Relaxed structures: NbSeI3

In NbSeI3, one Se atom in 8 was replaced by P, S or As. All runs used one cell of 40 atoms, in which the atoms and the lattice relaxed.

P substituting for Se in NbSeI3 (C2/c), 1 in 8, spin-polarized, relaxed in r2SCAN+D3(BJ) (our DFT code):
40
Lattice="-3.6375 7.0073 0.0079 10.7562 6.9281 -0.0365 -5.0152 0.0327 -13.5564" pbc="T T T"
I -7.611 5.608 -13.107
I -0.428 5.565 -13.131
I 0.98 9.055 -12.354
I -2.537 2.151 -12.302
Nb 5.94 7.856 -11.529
Nb -1.318 7.837 -11.447
I 3.493 6.248 -10.97
I -3.704 6.198 -10.942
Se -2.992 9.674 -10.775
Se 4.339 9.724 -10.798
Se -1.016 9.671 -9.567
P -4.574 2.527 -9.528
I -0.303 6.204 -9.408
I 3.233 13.203 -9.434
Nb -2.689 7.829 -8.902
Nb 4.442 7.878 -8.893
I 2.164 9.109 -8.055
I -1.344 2.034 -7.994
I -3.565 5.54 -7.229
I 3.602 5.556 -7.242
I 5.68 8.409 -6.361
I -1.48 8.391 -6.332
I 3.496 11.952 -5.568
I -0.062 4.92 -5.528
Nb -2.399 6.128 -4.656
Nb 4.793 6.119 -4.676
I -1.121 0.785 -4.183
I 2.412 7.752 -4.191
Se 3.109 4.283 -4.02
Se 6.64 11.256 -4.027
Se -2.129 4.293 -2.78
Se 5.097 4.28 -2.809
I 5.788 7.744 -2.621
I -1.388 7.757 -2.6
Nb 3.407 6.11 -2.143
Nb -3.787 6.152 -2.121
I 1.068 4.91 -1.265
I 4.625 11.912 -1.257
I 2.492 8.374 -0.462
I 9.716 8.37 -0.494

P substituting for Se in NbSeI3 (C2/c), 1 in 8, spin-polarized, relaxed in rVV10 (our DFT code) (doubtful: it relaxed to a cell whose proportions differ from the given one's by over 8%):
40
Lattice="-3.6159 6.9703 0.0242 10.6851 6.8878 -0.0908 -4.9168 0.0367 -13.6745" pbc="T T T"
I -0.327 5.515 -13.262
I -7.47 5.566 -13.196
I 1.06 9.055 -12.51
I -2.429 2.188 -12.439
Nb 5.958 7.835 -11.675
Nb -1.251 7.805 -11.567
I -3.661 6.136 -11.051
I 3.491 6.196 -11.116
Se -2.962 9.663 -10.882
Se 4.32 9.719 -10.945
Se -0.918 9.659 -9.658
P -4.473 2.574 -9.599
I -0.223 6.146 -9.497
I 3.288 13.117 -9.539
Nb -2.631 7.796 -8.981
Nb 4.458 7.855 -9.014
I -1.323 2.068 -8.054
I 2.158 9.108 -8.131
I -3.541 5.485 -7.3
I 3.58 5.51 -7.349
I -1.402 8.361 -6.383
I 5.714 8.383 -6.45
I 3.536 11.844 -5.669
I -0.005 4.842 -5.605
Nb 4.791 6.072 -4.755
Nb -2.362 6.083 -4.694
I 2.387 7.734 -4.263
I -1.123 0.809 -4.232
Se 3.064 4.218 -4.09
Se 6.561 11.157 -4.108
Se 5.125 4.214 -2.861
Se -2.063 4.231 -2.791
I 5.794 7.723 -2.665
I -1.337 7.741 -2.606
Nb 3.393 6.061 -2.184
Nb -3.762 6.11 -2.12
I 1.03 4.833 -1.271
I 4.56 11.799 -1.271
I 2.435 8.342 -0.491
I 9.611 8.34 -0.55

P substituting for Se in NbSeI3 (C2/c), 1 in 8, spin-polarized, relaxed in HSE06+D3 (VASP):
40
Lattice="-3.6954 7.1634 -0.0208 10.8395 7.037 0.0474 -5.1704 0.0498 -13.5175" pbc="T T T"
I -0.594 5.721 -13.065
I -7.844 5.789 -13.098
I -2.685 2.152 -12.272
I 0.85 9.17 -12.312
Nb -1.447 7.995 -11.399
Nb 5.882 7.983 -11.432
I -3.81 6.384 -10.89
I 3.453 6.403 -10.865
Se -3.103 9.826 -10.711
Se 4.31 9.853 -10.678
P -4.693 2.52 -9.516
Se -1.121 9.812 -9.544
I -0.445 6.371 -9.379
I 3.105 13.502 -9.375
Nb -2.795 7.993 -8.865
Nb 4.4 8.006 -8.799
I 2.132 9.222 -7.968
I -1.387 2.012 -7.928
I -3.652 5.71 -7.209
I 3.583 5.694 -7.166
I -1.589 8.53 -6.314
I 5.635 8.523 -6.287
I -0.159 5.093 -5.52
I 3.41 12.261 -5.532
Nb -2.489 6.273 -4.654
Nb 4.771 6.24 -4.617
I -1.12 0.767 -4.15
I 2.421 7.865 -4.127
Se 3.093 4.42 -3.951
Se 6.638 11.527 -3.933
Se -2.221 4.447 -2.802
Se 5.076 4.412 -2.773
I 5.761 7.848 -2.58
I -1.481 7.883 -2.615
Nb 3.403 6.235 -2.097
Nb -3.861 6.302 -2.134
I 1.065 5.074 -1.222
I 4.637 12.212 -1.19
I 2.523 8.499 -0.433
I 9.82 8.475 -0.415

S substituting for Se in NbSeI3 (C2/c), 1 in 8, relaxed in r2SCAN+D3(BJ) (our DFT code):
40
Lattice="-3.5967 7.0208 0.0175 10.6867 6.9687 -0.0732 -4.9327 0.0275 -13.5187" pbc="T T T"
I -0.344 5.601 -13.1
I -7.48 5.641 -13.047
I 1.089 9.083 -12.317
I -2.498 2.132 -12.243
Nb 5.877 7.856 -11.461
Nb -1.246 7.872 -11.419
I 3.506 6.22 -10.987
I -3.63 6.241 -10.932
Se -2.922 9.711 -10.757
Se 4.234 9.721 -10.789
S -4.59 2.589 -9.568
Se -0.936 9.698 -9.544
I -0.25 6.23 -9.38
I 3.29 13.249 -9.399
Nb -2.629 7.871 -8.885
Nb 4.492 7.851 -8.943
I -1.339 2.063 -8.005
I 2.182 9.071 -8.036
I 3.604 5.582 -7.262
I -3.522 5.58 -7.219
I 5.688 8.436 -6.381
I -1.44 8.425 -6.311
I 3.515 11.966 -5.584
I -0.027 4.938 -5.536
Nb 4.79 6.151 -4.691
Nb -2.35 6.155 -4.641
I -1.122 0.784 -4.173
I 2.416 7.784 -4.198
Se 3.107 4.317 -4.029
Se 6.638 11.308 -4.048
Se -2.059 4.324 -2.764
Se 5.1 4.316 -2.822
I -1.346 7.789 -2.591
I 5.793 7.777 -2.642
Nb 3.413 6.145 -2.154
Nb -3.732 6.17 -2.106
I 1.088 4.935 -1.255
I 4.629 11.937 -1.272
I 2.508 8.419 -0.475
I 9.648 8.4 -0.522

S substituting for Se in NbSeI3 (C2/c), 1 in 8, relaxed in rVV10 (our DFT code) (doubtful: it relaxed to a cell whose proportions differ from the given one's by over 8%):
40
Lattice="-3.5752 6.9802 0.0345 10.628 6.931 -0.1317 -4.8343 0.0303 -13.6442" pbc="T T T"
I -0.235 5.552 -13.238
I -7.329 5.598 -13.147
I 1.181 9.081 -12.481
I -2.391 2.175 -12.379
Nb 5.905 7.832 -11.621
Nb -1.177 7.839 -11.542
I 3.518 6.16 -11.142
I -3.58 6.178 -11.048
Se -2.891 9.699 -10.871
Se 4.205 9.704 -10.941
S -4.495 2.623 -9.648
Se -0.834 9.681 -9.64
I -0.169 6.17 -9.473
I 3.356 13.157 -9.514
Nb 4.513 7.82 -9.066
Nb -2.572 7.839 -8.971
I -1.323 2.099 -8.08
I 2.186 9.067 -8.111
I 3.59 5.533 -7.371
I -3.497 5.525 -7.295
I 5.731 8.411 -6.477
I -1.364 8.397 -6.369
I 3.559 11.854 -5.689
I 0.031 4.862 -5.622
Nb 4.793 6.107 -4.772
Nb -2.31 6.109 -4.686
I 2.398 7.767 -4.271
I -1.122 0.807 -4.227
Se 3.068 4.255 -4.099
Se 6.579 11.207 -4.138
Se 5.135 4.252 -2.876
Se -1.985 4.262 -2.78
I 5.807 7.76 -2.69
I -1.292 7.772 -2.605
Nb 3.407 6.099 -2.196
Nb -3.698 6.126 -2.111
I 1.062 4.86 -1.258
I 4.586 11.825 -1.292
I 9.563 8.375 -0.588
I 2.462 8.391 -0.501

S substituting for Se in NbSeI3 (C2/c), 1 in 8, relaxed in HSE06+D3 (VASP):
40
Lattice="-3.6451 7.1806 -0.0073 10.7528 7.0876 0.0008 -5.0654 0.0417 -13.4671" pbc="T T T"
I -7.68 5.826 -13.018
I -0.486 5.764 -13.024
I 0.977 9.208 -12.264
I -2.634 2.129 -12.202
Nb -1.351 8.034 -11.362
Nb 5.812 7.997 -11.355
I -3.717 6.432 -10.871
I 3.467 6.374 -10.879
Se -3.008 9.868 -10.685
Se 4.18 9.851 -10.676
S -4.718 2.598 -9.561
Se -1.022 9.845 -9.508
I -0.372 6.401 -9.342
I 3.169 13.567 -9.335
Nb 4.443 7.992 -8.854
Nb -2.713 8.038 -8.838
I -1.363 2.044 -7.928
I 2.14 9.186 -7.946
I 3.581 5.729 -7.188
I -3.587 5.754 -7.191
I -1.527 8.567 -6.281
I 5.638 8.559 -6.309
I 3.437 12.283 -5.551
I -0.106 5.111 -5.52
Nb -2.42 6.303 -4.63
Nb 4.768 6.279 -4.637
I -1.116 0.76 -4.137
I 2.425 7.905 -4.136
Se 3.089 4.463 -3.962
Se 6.642 11.588 -3.958
Se -2.129 4.483 -2.775
Se 5.079 4.455 -2.791
I -1.427 7.92 -2.597
I 5.769 7.887 -2.606
Nb -3.791 6.319 -2.112
Nb 3.409 6.278 -2.112
I 1.087 5.106 -1.213
I 4.637 12.237 -1.212
I 9.727 8.506 -0.454
I 2.539 8.551 -0.45

As substituting for Se in NbSeI3 (C2/c), 1 in 8, spin-polarized, relaxed in r2SCAN+D3(BJ) (our DFT code):
40
Lattice="-3.617 7.0119 0.0064 10.7738 6.9728 -0.0158 -5.0364 0.0113 -13.5765" pbc="T T T"
I -7.626 5.585 -13.133
I -0.438 5.566 -13.138
I 0.973 9.06 -12.376
I -2.569 2.115 -12.307
Nb -1.317 7.848 -11.459
Nb 5.913 7.864 -11.535
I -3.703 6.219 -10.952
I 3.484 6.26 -10.964
Se -2.987 9.687 -10.781
Se 4.298 9.716 -10.829
Se -1.007 9.685 -9.578
As -4.543 2.656 -9.489
I -0.299 6.218 -9.418
I 3.252 13.225 -9.443
Nb -2.678 7.842 -8.909
Nb 4.47 7.898 -8.887
I 2.176 9.11 -8.053
I -1.363 2.032 -7.991
I -3.552 5.558 -7.231
I 3.626 5.573 -7.236
I -1.472 8.407 -6.338
I 5.696 8.421 -6.346
I 3.532 11.967 -5.557
I -0.044 4.935 -5.54
Nb -2.38 6.137 -4.66
Nb 4.809 6.132 -4.666
I -1.133 0.774 -4.188
I 2.424 7.765 -4.184
Se 3.123 4.298 -4.01
Se 6.691 11.292 -4.016
Se -2.099 4.302 -2.786
Se 5.109 4.295 -2.796
I -1.377 7.768 -2.603
I 5.799 7.763 -2.613
Nb -3.773 6.148 -2.129
Nb 3.42 6.127 -2.134
I 1.082 4.926 -1.25
I 4.66 11.945 -1.251
I 2.507 8.398 -0.455
I 9.725 8.401 -0.485

As substituting for Se in NbSeI3 (C2/c), 1 in 8, spin-polarized, relaxed in rVV10 (our DFT code) (doubtful: it relaxed to a cell whose proportions differ from the given one's by over 8%):
40
Lattice="-3.5933 6.9781 0.0232 10.6979 6.9365 -0.0671 -4.9374 0.0128 -13.6969" pbc="T T T"
I -0.342 5.517 -13.268
I -7.485 5.539 -13.225
I 1.051 9.062 -12.538
I -2.466 2.15 -12.436
Nb 5.921 7.834 -11.682
Nb -1.251 7.821 -11.58
I -3.662 6.171 -11.063
I 3.475 6.208 -11.112
Se 4.285 9.715 -10.978
Se -2.951 9.685 -10.887
Se -0.903 9.677 -9.669
As -4.426 2.713 -9.554
I -0.222 6.163 -9.507
I 3.306 13.141 -9.546
Nb -2.617 7.817 -8.989
Nb 4.491 7.875 -9.01
I 2.17 9.112 -8.136
I -1.34 2.069 -8.046
I -3.531 5.514 -7.299
I 3.603 5.528 -7.343
I -1.39 8.382 -6.388
I 5.726 8.396 -6.431
I 3.567 11.859 -5.656
I 0.013 4.86 -5.62
Nb -2.341 6.095 -4.697
Nb 4.8 6.086 -4.743
I 2.394 7.749 -4.255
I -1.137 0.795 -4.236
Se 3.069 4.236 -4.078
Se 6.611 11.196 -4.096
Se -2.029 4.242 -2.797
Se 5.128 4.23 -2.846
I 5.8 7.743 -2.657
I -1.326 7.754 -2.608
Nb 3.4 6.081 -2.174
Nb -3.745 6.105 -2.13
I 4.592 11.835 -1.264
I 1.042 4.849 -1.25
I 2.446 8.372 -0.482
I 9.614 8.372 -0.542

As substituting for Se in NbSeI3 (C2/c), 1 in 8, spin-polarized, relaxed in HSE06+D3 (VASP):
40
Lattice="-3.6733 7.1671 -0.0224 10.8488 7.0793 0.0655 -5.1861 0.0304 -13.5377" pbc="T T T"
I -0.6 5.724 -13.073
I -7.85 5.769 -13.125
I -2.708 2.117 -12.275
I 0.842 9.179 -12.333
Nb -1.448 8.005 -11.412
Nb 5.854 7.991 -11.438
I -3.81 6.397 -10.899
I 3.441 6.416 -10.858
Se -3.103 9.836 -10.719
Se 4.264 9.846 -10.713
Se -1.117 9.824 -9.557
As -4.652 2.652 -9.477
I -0.441 6.384 -9.391
I 3.12 13.517 -9.388
Nb -2.788 8.003 -8.874
Nb 4.426 8.028 -8.794
I 2.141 9.221 -7.967
I -1.414 2.005 -7.929
I -3.639 5.722 -7.214
I 3.605 5.714 -7.16
I -1.584 8.547 -6.324
I 5.649 8.537 -6.272
I -0.138 5.111 -5.537
I 3.445 12.276 -5.523
Nb -2.468 6.282 -4.661
Nb 4.784 6.254 -4.608
I -1.131 0.756 -4.155
I 2.432 7.879 -4.12
Se 3.105 4.436 -3.942
Se 6.684 11.56 -3.924
Se 5.086 4.427 -2.762
Se -2.184 4.457 -2.81
I -1.466 7.895 -2.622
I 5.77 7.866 -2.572
Nb -3.84 6.299 -2.143
Nb 3.414 6.252 -2.089
I 1.078 5.089 -1.21
I 4.669 12.242 -1.186
I 2.533 8.52 -0.426
I 9.824 8.504 -0.408
